Relaxed structures: Pd5Cu2Sb

Films of Pd5Cu2Sb with (100) faces were cut to different thicknesses. Each has the bulk's composition, and bare surfaces. Indices refer to the conventional cell of the ordered crystal (I4/mmm). The in-plane lattice was held at the bulk's, and all atoms relaxed.

The (100) surface of Pd5Cu2Sb (I4/mmm), 4.0 Å film, relaxed in r2SCAN:
16
Lattice="14.216 0 0 0 4.0631 0 0 0 15.0177" pbc="T T F"
Pd 7.108 2.032 6.299
Pd 5.085 0 6.424
Pd 9.131 0 6.424
Pd 1.827 0 6.607
Pd 12.389 0 6.607
Cu 3.527 2.032 6.578
Cu 10.689 2.032 6.578
Sb 0 2.032 6.897
Sb 7.108 0 8.121
Cu 3.581 0 8.44
Cu 10.635 0 8.44
Pd 5.281 2.032 8.411
Pd 8.935 2.032 8.411
Pd 2.023 2.032 8.594
Pd 12.193 2.032 8.594
Pd 0 0 8.718

The (100) surface of Pd5Cu2Sb (I4/mmm), 4.0 Å film, relaxed in PBEsol:
16
Lattice="14.131 0 0 0 4.0326 0 0 0 15.0177" pbc="T T F"
Pd 7.066 2.016 6.367
Pd 5.081 0 6.473
Pd 9.05 0 6.473
Pd 1.833 0 6.587
Pd 12.298 0 6.587
Cu 3.522 2.016 6.566
Cu 10.609 2.016 6.566
Sb 0 2.016 6.82
Sb 7.066 0 8.198
Pd 5.233 2.016 8.431
Pd 8.898 2.016 8.431
Cu 3.544 0 8.452
Cu 10.587 0 8.452
Pd 1.985 2.016 8.545
Pd 12.146 2.016 8.545
Pd 0 0 8.651

The (100) surface of Pd5Cu2Sb (I4/mmm), 6.1 Å film, relaxed in r2SCAN:
24
Lattice="14.216 0 0 0 4.0631 0 0 0 17.0355" pbc="T T F"
Pd 1.876 0 6.455
Pd 12.34 0 6.455
Sb 0 2.032 6.524
Cu 3.514 2.032 6.521
Cu 10.702 2.032 6.521
Pd 5.123 0 6.592
Pd 9.093 0 6.592
Pd 7.108 2.032 6.69
Pd 0 0 8.518
Cu 3.44 0 8.518
Sb 7.108 0 8.518
Cu 10.776 0 8.518
Pd 1.871 2.032 8.518
Pd 5.043 2.032 8.518
Pd 9.173 2.032 8.518
Pd 12.345 2.032 8.518
Pd 7.108 2.032 10.345
Pd 5.123 0 10.443
Pd 9.093 0 10.443
Sb 0 2.032 10.512
Cu 3.514 2.032 10.515
Cu 10.702 2.032 10.515
Pd 1.876 0 10.58
Pd 12.34 0 10.58

The (100) surface of Pd5Cu2Sb (I4/mmm), 6.1 Å film, relaxed in PBEsol:
24
Lattice="14.131 0 0 0 4.0326 0 0 0 17.0355" pbc="T T F"
Pd 1.865 0 6.485
Pd 12.266 0 6.485
Sb 0 2.016 6.529
Cu 3.507 2.016 6.524
Cu 10.624 2.016 6.524
Pd 5.117 0 6.606
Pd 9.014 0 6.606
Pd 7.066 2.016 6.675
Pd 0 0 8.518
Cu 3.437 0 8.518
Sb 7.066 0 8.518
Cu 10.694 0 8.518
Pd 1.869 2.016 8.518
Pd 5.035 2.016 8.518
Pd 9.096 2.016 8.518
Pd 12.262 2.016 8.518
Pd 5.117 0 10.429
Pd 9.014 0 10.429
Pd 7.066 2.016 10.36
Sb 0 2.016 10.506
Cu 3.507 2.016 10.511
Cu 10.624 2.016 10.511
Pd 1.865 0 10.551
Pd 12.266 0 10.551

The (100) surface of Pd5Cu2Sb (I4/mmm), 8.1 Å film, relaxed in r2SCAN:
32
Lattice="14.216 0 0 0 4.0631 0 0 0 19.0532" pbc="T T F"
Pd 1.829 0 6.512
Pd 5.064 0 6.505
Pd 9.152 0 6.505
Pd 12.387 0 6.512
Pd 7.108 2.032 6.492
Sb 0 2.032 6.609
Cu 3.461 2.032 6.576
Cu 10.755 2.032 6.576
Sb 7.108 0 8.274
Cu 3.487 0 8.499
Cu 10.729 0 8.499
Pd 5.131 2.032 8.474
Pd 9.085 2.032 8.474
Pd 0 0 8.639
Pd 1.873 2.032 8.589
Pd 12.343 2.032 8.589
Pd 7.108 2.032 10.414
Pd 5.235 0 10.464
Pd 8.981 0 10.464
Pd 1.977 0 10.579
Pd 12.239 0 10.579
Cu 3.621 2.032 10.555
Cu 10.595 2.032 10.555
Sb 0 2.032 10.779
Sb 7.108 0 12.445
Cu 3.647 0 12.477
Cu 10.569 0 12.477
Pd 2.044 2.032 12.548
Pd 5.279 2.032 12.541
Pd 8.937 2.032 12.541
Pd 12.172 2.032 12.548
Pd 0 0 12.561

The (100) surface of Pd5Cu2Sb (I4/mmm), 8.1 Å film, relaxed in PBEsol:
32
Lattice="14.131 0 0 0 4.0326 0 0 0 19.0532" pbc="T T F"
Pd 1.817 0 6.539
Pd 5.057 0 6.533
Pd 9.074 0 6.533
Pd 12.314 0 6.539
Pd 7.066 2.016 6.529
Sb 0 2.016 6.616
Cu 3.452 2.016 6.58
Cu 10.679 2.016 6.58
Sb 7.066 0 8.318
Cu 3.473 0 8.502
Cu 10.658 0 8.502
Pd 5.1 2.016 8.487
Pd 9.031 2.016 8.487
Pd 0 0 8.645
Pd 1.867 2.016 8.587
Pd 12.264 2.016 8.587
Pd 7.066 2.016 10.408
Pd 5.199 0 10.466
Pd 8.932 0 10.466
Pd 1.966 0 10.566
Pd 12.165 0 10.566
Cu 3.592 2.016 10.552
Cu 10.539 2.016 10.552
Sb 0 2.016 10.735
Sb 7.066 0 12.437
Pd 0 0 12.525
Cu 3.614 0 12.473
Cu 10.517 0 12.473
Pd 2.008 2.016 12.521
Pd 5.248 2.016 12.514
Pd 8.883 2.016 12.514
Pd 12.123 2.016 12.521

The (100) surface of Pd5Cu2Sb (I4/mmm), 10.1 Å film, relaxed in r2SCAN:
40
Lattice="14.216 0 0 0 4.0631 0 0 0 21.071" pbc="T T F"
Pd 1.876 0 6.499
Pd 5.114 0 6.525
Pd 9.102 0 6.525
Pd 12.34 0 6.499
Sb 0 2.032 6.541
Pd 7.108 2.032 6.48
Cu 3.542 2.032 6.571
Cu 10.674 2.032 6.571
Sb 7.108 0 8.344
Cu 3.538 0 8.513
Cu 10.678 0 8.513
Pd 1.917 2.032 8.53
Pd 5.2 2.032 8.514
Pd 9.016 2.032 8.514
Pd 12.299 2.032 8.53
Pd 0 0 8.557
Pd 1.97 0 10.535
Pd 5.224 0 10.535
Pd 8.992 0 10.535
Pd 12.246 0 10.535
Sb 0 2.032 10.535
Cu 3.604 2.032 10.535
Pd 7.108 2.032 10.535
Cu 10.612 2.032 10.535
Pd 0 0 12.514
Pd 1.917 2.032 12.541
Pd 12.299 2.032 12.541
Cu 3.538 0 12.558
Cu 10.678 0 12.558
Pd 5.2 2.032 12.557
Pd 9.016 2.032 12.557
Sb 7.108 0 12.727
Pd 5.114 0 14.546
Pd 9.102 0 14.546
Sb 0 2.032 14.53
Cu 3.542 2.032 14.5
Cu 10.674 2.032 14.5
Pd 1.876 0 14.572
Pd 12.34 0 14.572
Pd 7.108 2.032 14.591

The (100) surface of Pd5Cu2Sb (I4/mmm), 10.1 Å film, relaxed in PBEsol:
40
Lattice="14.131 0 0 0 4.0326 0 0 0 21.071" pbc="T T F"
Pd 1.869 0 6.529
Pd 12.262 0 6.529
Pd 7.066 2.016 6.53
Pd 5.099 0 6.563
Pd 9.032 0 6.563
Sb 0 2.016 6.555
Cu 3.528 2.016 6.582
Cu 10.603 2.016 6.582
Sb 7.066 0 8.392
Cu 3.514 0 8.53
Cu 10.617 0 8.53
Pd 1.902 2.016 8.537
Pd 5.162 2.016 8.531
Pd 8.969 2.016 8.531
Pd 12.229 2.016 8.537
Pd 0 0 8.556
Pd 1.937 0 10.535
Pd 5.193 0 10.535
Pd 8.938 0 10.535
Pd 12.194 0 10.535
Sb 0 2.016 10.535
Cu 3.571 2.016 10.535
Pd 7.066 2.016 10.535
Cu 10.56 2.016 10.535
Pd 0 0 12.515
Cu 3.514 0 12.541
Cu 10.617 0 12.541
Pd 1.902 2.016 12.534
Pd 5.162 2.016 12.54
Pd 8.969 2.016 12.54
Pd 12.229 2.016 12.534
Sb 7.066 0 12.679
Pd 1.869 0 14.542
Pd 5.099 0 14.508
Pd 9.032 0 14.508
Pd 12.262 0 14.542
Sb 0 2.016 14.516
Cu 3.528 2.016 14.489
Pd 7.066 2.016 14.541
Cu 10.603 2.016 14.489
